TaTi4WRu6 (Imm2)

TaTi4WRu6 was built from Ta5WMo6 (Immm) by replacing Mo by Ru, then replacing 80% of the Ta by Ti in an ordered pattern.

How was it computed?
r2SCAN: meta-GGA DFT, gave the structure
HSE06: hybrid DFT, relaxed for itself
PBEsol: plane-wave DFT, relaxed for itself

Computing times, on virtual CPUs of a shared AMD EPYC server
Method | k-points | One run
r2SCAN | 8×8×8 | 3.8 min on 1 CPU
PBEsol | 8×8×8 | 2.2 min on 1 CPU
r2SCAN+rVV10+SOC | 8×8×8 | 3.5 min on 6 CPUs
HSE06 | 8×8×8 | 1.7 min on 16 CPUs
One run is the wall time to compute the 12-atom cell from scratch, at fixed geometry with those k-points, plus any analysis of its bands, orbitals and charges, which differs between methods.

HSE06 tends to make a metal's bands too wide and its moments too large, so a GGA is often nearer to measurement. The density of states is a broadened average over interpolated bands, and can be 20% or more from the value at the Fermi level itself.

What does the calculation predict?
Formation energy (eV/atom): r2SCAN gives −0.576, HSE06 gives −0.703, PBEsol gives −0.505
Volume per atom (Å³): r2SCAN gives 14.70, HSE06 gives 14.53, PBEsol gives 14.45
Density of states within 0.4 eV of E_F (states/eV per atom): r2SCAN gives 0.78, HSE06 gives 0.43, PBEsol gives 0.83

It has no band gap in r2SCAN, and the states at the Fermi level are mainly Ru d and Ti d. It has none in HSE06 either.

What is known of its stability?
At 0 K, the machine-learned potential PET-OMat-S finds it unstable, with imaginary vibration in a supercell of 48 atoms (down to 33i cm⁻¹). Its r2SCAN energy of mixing from Ta5WRu6 and Ti5WRu6 in the Immm structure is +27 meV/atom.

Where are the atoms?
data_TaTi4WRu6
_symmetry_space_group_name_H-M 'Imm2'
_symmetry_Int_Tables_number 44
_cell_length_a 4.338
_cell_length_b 6.236
_cell_length_c 13.038
_cell_angle_alpha 90
_cell_angle_beta 90
_cell_angle_gamma 90
loop_
_atom_site_label
_atom_site_fract_x
_atom_site_fract_y
_atom_site_fract_z
Ru1 0 0.26 0.5003
Ru2 0 0.2485 0.833
Ru3 0 0.2445 0.1667
Ti1 0 0 0.0009
Ti2 0 0 0.6577
Ti3 0 0 0.3412
Ta1 0 0.5 0.3293
Ti4 0.5 0 0.1695
W1 0 0.5 0.0013